Relaxed structures: SnGe7

Biaxial strain was applied to SnGe7 in the (0001) plane. Positive strain is tensile. Indices refer to the conventional cell of the ordered crystal (R3m). On the cubic axes of the simpler crystal in which Ge and Sn aren't told apart, (0001) is of the type {111}. The atoms and the rest of the lattice relaxed, so that the only stress is the imposed one.

SnGe7 (R3m), relaxed in PBE (SIESTA):
{"group": "R3m", "cell": {"a": 4.195, "c": 41.165}, "sites": [["Ge", "3a", 0, 0, 0.0038], ["Ge", "3a", 0, 0, 0.0648], ["Ge", "3a", 0, 0, 0.2466], ["Ge", "3a", 0, 0, 0.4988], ["Ge", "3a", 0, 0, 0.5602], ["Ge", "3a", 0, 0, 0.7511], ["Ge", "3a", 0, 0, 0.8125], ["Sn", "3a", 0, 0, 0.3123]]}

SnGe7 (R3m), -1.5% biaxial strain in the (0001) plane, relaxed in PBEsol (VASP):
{"group": "R3m", "cell": {"a": 4.03, "c": 40.463}, "sites": [["Ge", "3a", 0, 0, 0.1877], ["Ge", "3a", 0, 0, 0.2485], ["Ge", "3a", 0, 0, 0.4402], ["Ge", "3a", 0, 0, 0.501], ["Ge", "3a", 0, 0, 0.7535], ["Ge", "3a", 0, 0, 0.9352], ["Ge", "3a", 0, 0, 0.9956], ["Sn", "3a", 0, 0, 0.6883]]}

SnGe7 (R3m), -1.5% biaxial strain in the (0001) plane, relaxed in PBE (SIESTA):
{"group": "R3m", "cell": {"a": 4.132, "c": 41.462}, "sites": [["Ge", "3a", 0, 0, 0.0042], ["Ge", "3a", 0, 0, 0.0646], ["Ge", "3a", 0, 0, 0.2468], ["Ge", "3a", 0, 0, 0.499], ["Ge", "3a", 0, 0, 0.5599], ["Ge", "3a", 0, 0, 0.7514], ["Ge", "3a", 0, 0, 0.8123], ["Sn", "3a", 0, 0, 0.3119]]}

SnGe7 (R3m), +1.5% biaxial strain in the (0001) plane, relaxed in PBEsol (VASP):
{"group": "R3m", "cell": {"a": 4.153, "c": 39.894}, "sites": [["Ge", "3a", 0, 0, 0.0036], ["Ge", "3a", 0, 0, 0.0651], ["Ge", "3a", 0, 0, 0.2462], ["Ge", "3a", 0, 0, 0.4986], ["Ge", "3a", 0, 0, 0.5604], ["Ge", "3a", 0, 0, 0.7509], ["Ge", "3a", 0, 0, 0.8127], ["Sn", "3a", 0, 0, 0.3125]]}

SnGe7 (R3m), +1.5% biaxial strain in the (0001) plane, relaxed in PBE (SIESTA):
{"group": "R3m", "cell": {"a": 4.257, "c": 40.952}, "sites": [["Ge", "3a", 0, 0, 0.0034], ["Ge", "3a", 0, 0, 0.0649], ["Ge", "3a", 0, 0, 0.2465], ["Ge", "3a", 0, 0, 0.4987], ["Ge", "3a", 0, 0, 0.5605], ["Ge", "3a", 0, 0, 0.7508], ["Ge", "3a", 0, 0, 0.8127], ["Sn", "3a", 0, 0, 0.3126]]}

SnGe7 (R3m), +3% biaxial strain in the (0001) plane, relaxed in PBEsol (VASP):
{"group": "R3m", "cell": {"a": 4.214, "c": 39.649}, "sites": [["Ge", "3a", 0, 0, 0.1871], ["Ge", "3a", 0, 0, 0.2494], ["Ge", "3a", 0, 0, 0.4394], ["Ge", "3a", 0, 0, 0.5016], ["Ge", "3a", 0, 0, 0.7539], ["Ge", "3a", 0, 0, 0.9348], ["Ge", "3a", 0, 0, 0.9968], ["Sn", "3a", 0, 0, 0.6871]]}

SnGe7 (R3m), +3% biaxial strain in the (0001) plane, relaxed in PBE (SIESTA):
{"group": "R3m", "cell": {"a": 4.32, "c": 40.701}, "sites": [["Ge", "3a", 0, 0, 0.003], ["Ge", "3a", 0, 0, 0.065], ["Ge", "3a", 0, 0, 0.2463], ["Ge", "3a", 0, 0, 0.4985], ["Ge", "3a", 0, 0, 0.5607], ["Ge", "3a", 0, 0, 0.7506], ["Ge", "3a", 0, 0, 0.8129], ["Sn", "3a", 0, 0, 0.313]]}

SnGe7 (R3m), +3% biaxial strain in the (0001) plane, other dimensions held, relaxed in PBEsol (VASP):
{"group": "R3m", "cell": {"a": 4.214, "c": 40.172}, "sites": [["Ge", "3a", 0, 0, 0.1873], ["Ge", "3a", 0, 0, 0.2492], ["Ge", "3a", 0, 0, 0.4395], ["Ge", "3a", 0, 0, 0.5015], ["Ge", "3a", 0, 0, 0.7538], ["Ge", "3a", 0, 0, 0.9349], ["Ge", "3a", 0, 0, 0.9966], ["Sn", "3a", 0, 0, 0.6873]]}

SnGe7 (R3m), +3% biaxial strain in the (0001) plane, other dimensions held, relaxed in PBE (SIESTA):
{"group": "R3m", "cell": {"a": 4.32, "c": 41.157}, "sites": [["Ge", "3a", 0, 0, 0.0033], ["Ge", "3a", 0, 0, 0.0649], ["Ge", "3a", 0, 0, 0.2464], ["Ge", "3a", 0, 0, 0.4986], ["Ge", "3a", 0, 0, 0.5605], ["Ge", "3a", 0, 0, 0.7508], ["Ge", "3a", 0, 0, 0.8127], ["Sn", "3a", 0, 0, 0.3128]]}
